Crystal record: Na2BiSbS3Se (Pmm2)

This crystal was built from Na2Bi2S3Se (Imm2; itself made from NaBiS2 by substitution) by making a 2 + 2 superlattice of Bi and Sb (001) planes ({001} on the underlying tetragonal axes).

How was it computed?
VASP relaxed the cell in PBE, with PBE PAW potentials (Na_pv, S, Se, Sb, Bi_d), a 450 eV cutoff, Gaussian smearing of 0.02 eV. A copy was also relaxed with the machine-learned potential PET-OMAD-S.

Computing times, on virtual CPUs of a shared server
Method | k-points | One run
PBE (VASP) | 4×4×2 | 3 min on 2 CPUs
PET-OMAD-S | n/a | under 1 s on 1 CPU
One run is the wall time to compute the 16-atom cell from scratch, at fixed geometry with those k-points, plus any analysis of its bands, orbitals and charges, which differs between methods.

A machine-learned potential finds that this structure, once disturbed, distorts and gains at least 34 meV per atom. The formation energy's elemental references include the S8 molecule.

Where are the atoms?
data_Na2BiSbS3Se
_symmetry_space_group_name_H-M 'Pmm2'
_symmetry_Int_Tables_number 25
_cell_length_a 5.687
_cell_length_b 5.752
_cell_length_c 11.83
_cell_angle_alpha 90
_cell_angle_beta 90
_cell_angle_gamma 90
loop_
_atom_site_label
_atom_site_fract_x
_atom_site_fract_y
_atom_site_fract_z
Na1 0.5 0.5 0.4986
Na2 0 0 0.9912
Na3 0 0.5 0.2426
Na4 0.5 0 0.745
S1 0.5 0 0.4869
S2 0 0.5 0.9895
S3 0.5 0.5 0.2429
S4 0 0 0.732
S5 0 0 0.2695
S6 0.5 0.5 0.765
Se1 0.5 0 0.018
Se2 0 0.5 0.5058
Sb1 0.5 0 0.2615
Bi1 0 0.5 0.7515
Bi2 0.5 0.5 0.0048
Sb2 0 0 0.4954

What does the calculation predict?
Method | Formation energy (eV/atom) | Volume per atom (Å³)
PBE | −0.653 | 24.18
PET-OMAD-S | −0.689 | 23.05

Local-orbital PBE in the program CP2K has no result, as its relaxation didn't settle in 14 steps. mBJ in the program VASP has no result, as it failed a test of convergence.

What is known of its stability?
At 0 K, PET-OMAD-S finds it unstable, with imaginary vibration at the zone centre (down to 181i cm⁻¹).